Monoclinic InGa3Al2P6 from first principles

This crystal was modelled from InGa3Al2As6 (Cm; itself made from GaAlAs2 by substitution) by replacing As by P.

PBE: plane-wave DFT (VASP), gave the structure
PBE0@PBE: hybrid DFT (GPAW), at the PBE geometry
MACE-MPA-0: machine-learned potential, relaxed for itself

Computing times, on virtual CPUs of a shared server
Method | k-points | One run
PBE (VASP) | 6×6×4 | not given
PBE0@PBE (GPAW) | 4×4×2 | 8 min on 2 CPUs
MACE-MPA-0 | n/a | under 1 s on 1 CPU
One run is the wall time to compute the 12-atom cell from scratch, at fixed geometry with those k-points, plus any analysis of its bands, orbitals and charges, which differs between methods.

The formation energy's elemental references include orthorhombic P.

The crystal is monoclinic, Cm (No. 8), with a = 20.498 Å, b = 3.946 Å, c = 6.839 Å, β = 109.4°. Its sites are Al 2a (0.9981, 0, 0.001), 2a (0.3349, 0, 0.000); Ga 2a (0.1664, 0, 0.499), 2a (0.8348, 0, 0.504), 2a (0.4986, 0, 0.495); P 2a (0.2915, 0, 0.626), 2a (0.1200, 0, 0.135), 2a (0.9593, 0, 0.628), 2a (0.7989, 0, 0.132), 2a (0.6226, 0, 0.608), 2a (0.4576, 0, 0.121); In 2a (0.6673, 0, 0.000). Al has 4 P at 2.36 to 2.41 Å; In has 4 P at 2.51 to 2.54 Å; Ga has 4 P at 2.35 to 2.42 Å.

At 0 K, MACE-MPA-0 finds no imaginary vibration in a supercell of 24 atoms.

Property | Method and value
Band gap (eV) | PBE gives 1.26, PBE0@PBE gives 2.72
Formation energy (eV/atom) | PBE gives −0.443, MACE-MPA-0 gives −0.446
Volume per atom (Å³) | PBE gives 21.73, MACE-MPA-0 gives 21.79
Bulk modulus (GPa) | MACE-MPA-0 gives 83
Harmonic-mean electron mass (m_e) | PBE gives 0.125
Harmonic-mean hole mass (m_e) | PBE gives 0.25

In PBE the gap is direct; the valence edge is mainly P p; the conduction edge is mainly Ga s and P s.